Orthorhombic PbSSe4 from first principles

PbSSe4 was derived from CdSO4 (Pmn21) by replacing O by Se, then replacing Cd by Pb.

rev-vdW-DF2: plane-wave DFT (VASP), gave the structure

Computing times, on virtual CPUs of a shared server
Method | k-points | One run
rev-vdW-DF2 (VASP) | 4×4×4 | 2.6 min on 4 CPUs
PBE0 (VASP) | 2×2×2 | 11 min on 2 CPUs
One run is the wall time to compute the 12-atom cell from scratch, at fixed geometry with those k-points, plus any analysis of its bands, orbitals and charges, which differs between methods.

An atom moved by 1.3 Å as the cell relaxed, so its bonds may not be those that it was built with. The cell's proportions changed by 23% as it relaxed. A machine-learned potential finds that this structure, once disturbed, distorts and gains at least 56 meV per atom. The formation energy's elemental references include the S8 molecule.

Orthorhombic, Pmn21 (No. 31), with a = 6.970 Å, b = 6.107 Å, c = 7.380 Å
Se 4b (0.256, 0.223, 0.979), 2a (0, 0.224, 0.766), 2a (0, 0.753, 0.093)
S 2a (0, 0.709, 0.800)
Pb 2a (0, 0.330, 0.279)

Pb has 3 Se at 2.92 Å.

Property | rev-vdW-DF2
Formation energy (eV/atom) | −0.002
Volume per atom (Å³) | 26.18

It has no band gap in rev-vdW-DF2. r2SCAN+rVV10 in the program VASP has no result, as its relaxation didn't settle in 14 steps.